Orthorhombic LuVCd from first principles

This crystal was derived from ScVCd (I4mm; itself made from Ti2Cd by substitution) by replacing Sc by Lu.

Our DFT code relaxed the cell in PBEsol, with our DFT code's soft PAW datasets, plane waves to 420 eV, Gaussian smearing of 0.1 eV. That geometry also served for SCAN (VASP). A copy was also relaxed with the machine-learned potential MACE-MPA-0.

Computing times, on virtual CPUs of a shared Intel Xeon (Granite Rapids) server
Method | k-points | One run
PBEsol (our DFT code) | 8×8×8 | 78 s on 8 CPUs
SCAN (VASP) | 8×8×8 | not given
MACE-MPA-0 | n/a | under 1 s on 1 CPU
One run is the wall time to compute the 6-atom cell from scratch, at fixed geometry with those k-points, plus any analysis of its bands, orbitals and charges, which differs between methods.

The relaxed crystal lies within 0.1 Å of the higher symmetry I4mm. In a test of crystals so near a higher symmetry, about one in twenty had stopped over 1 meV per atom short of its minimum. The density of states is a broadened average over interpolated bands, and can be 20% or more from the value at the Fermi level itself. Bulk LuVCd was computed with one antiparallel order, which can lower its symmetry. At its relaxed geometry under PBEsol, the parallel order ends about 310 meV per magnetic atom higher, and no other order was tried.

data_LuVCd
_symmetry_space_group_name_H-M 'Fmm2'
_symmetry_Int_Tables_number 42
_cell_length_a 4.859
_cell_length_b 4.875
_cell_length_c 10.311
_cell_angle_alpha 90
_cell_angle_beta 90
_cell_angle_gamma 90
loop_
_atom_site_label
_atom_site_fract_x
_atom_site_fract_y
_atom_site_fract_z
Lu1 0 0 0.6757
V1 0 0 0.3393
Cd1 0 0 0.985

Band gap (eV): PBEsol gives 0.00, SCAN gives 0.20
Formation energy (eV/atom): PBEsol gives 0.158, MACE-MPA-0 gives 0.185
Volume per atom (Å³): PBEsol gives 20.35, MACE-MPA-0 gives 21.20
Bulk modulus (GPa): MACE-MPA-0 gives 68
Density of states within 0.4 eV of E_F (states/eV per atom): PBEsol gives 0.68

It has no band gap in PBEsol. Local-orbital PBE in the program CP2K has no result, as it failed a test of convergence.

At 0 K, MACE-MPA-0 finds a vibration that is very soft or unstable. In PBEsol it is unstable against its elements.